Relaxed structures: Y4As3Te

One point defect at a time was put into Y4As3Te: Y vacancy (site 2 of 3); Te vacancy. The perfect cell has 32 atoms. Its lattice was held, and the atoms relaxed.

Y4As3Te (Pmmm), relaxed in r2SCAN:
{"group": "Pmmm", "cell": {"a": 4.161, "b": 5.919, "c": 8.383}, "sites": [["As", "1e", 0, 0.5, 0], ["As", "2s", 0.5, 0, 0.2507], ["Te", "1g", 0, 0.5, 0.5], ["Y", "1a", 0, 0, 0], ["Y", "1c", 0, 0, 0.5], ["Y", "2t", 0.5, 0.5, 0.2285]]}

Y4As3Te (Pmmm), relaxed in PBEsol:
{"group": "Pmmm", "cell": {"a": 4.109, "b": 5.844, "c": 8.274}, "sites": [["As", "1e", 0, 0.5, 0], ["As", "2s", 0.5, 0, 0.2507], ["Te", "1g", 0, 0.5, 0.5], ["Y", "1a", 0, 0, 0], ["Y", "1c", 0, 0, 0.5], ["Y", "2t", 0.5, 0.5, 0.2297]]}

A neutral Y vacancy (site 2 of 3) in Y4As3Te (Pmmm), 32-atom cell, relaxed in r2SCAN:
{"group": "Fmmm", "cell": {"a": 11.839, "b": 16.646, "c": 16.766}, "sites": [["As", "8d", 0.25, 0, 0.25], ["As", "8f", 0.25, 0.25, 0.25], ["As", "16m", 0, 0.1247, 0.1239], ["As", "16m", 0, 0.1277, 0.3719], ["Te", "8e", 0.25, 0.25, 0], ["Te", "8g", 0.2374, 0, 0.5], ["Y", "4a", 0, 0, 0], ["Y", "8c", 0, 0.25, 0.25], ["Y", "8h", 0, 0.247, 0.5], ["Y", "8i", 0, 0, 0.251], ["Y", "32p", 0.2457, 0.1241, 0.3661]]}

A neutral Y vacancy (site 2 of 3) in Y4As3Te (Pmmm), 32-atom cell, relaxed in PBEsol:
{"group": "Fmmm", "cell": {"a": 11.689, "b": 16.435, "c": 16.549}, "sites": [["As", "8d", 0.25, 0, 0.25], ["As", "8f", 0.25, 0.25, 0.25], ["As", "16m", 0, 0.1247, 0.124], ["As", "16m", 0, 0.1266, 0.3731], ["Te", "8e", 0.25, 0.25, 0], ["Te", "8g", 0.2346, 0, 0.5], ["Y", "4a", 0, 0, 0], ["Y", "8c", 0, 0.25, 0.25], ["Y", "8h", 0, 0.2476, 0.5], ["Y", "8i", 0, 0, 0.2507], ["Y", "32p", 0.2467, 0.1242, 0.3665]]}

A neutral Te vacancy in Y4As3Te (Pmmm), 32-atom cell, relaxed in r2SCAN:
{"group": "Fmmm", "cell": {"a": 11.839, "b": 16.646, "c": 16.766}, "sites": [["As", "8c", 0, 0.25, 0.25], ["As", "8i", 0, 0, 0.2503], ["As", "32p", 0.2487, 0.1246, 0.3759], ["Te", "4a", 0, 0, 0], ["Te", "8h", 0, 0.2484, 0.5], ["Y", "8d", 0.25, 0, 0.25], ["Y", "8e", 0.25, 0.25, 0], ["Y", "8f", 0.25, 0.25, 0.25], ["Y", "8g", 0.2404, 0, 0.5], ["Y", "16m", 0, 0.1237, 0.3656], ["Y", "16m", 0, 0.1247, 0.1347]]}

A neutral Te vacancy in Y4As3Te (Pmmm), 32-atom cell, relaxed in PBEsol:
{"group": "Fmmm", "cell": {"a": 11.689, "b": 16.435, "c": 16.549}, "sites": [["As", "8c", 0, 0.25, 0.25], ["As", "8i", 0, 0, 0.2503], ["As", "32p", 0.2489, 0.1246, 0.3758], ["Te", "4a", 0, 0, 0], ["Te", "8h", 0, 0.2486, 0.5], ["Y", "8d", 0.25, 0, 0.25], ["Y", "8e", 0.25, 0.25, 0], ["Y", "8f", 0.25, 0.25, 0.25], ["Y", "8g", 0.2406, 0, 0.5], ["Y", "16m", 0, 0.1237, 0.3663], ["Y", "16m", 0, 0.1247, 0.1342]]}
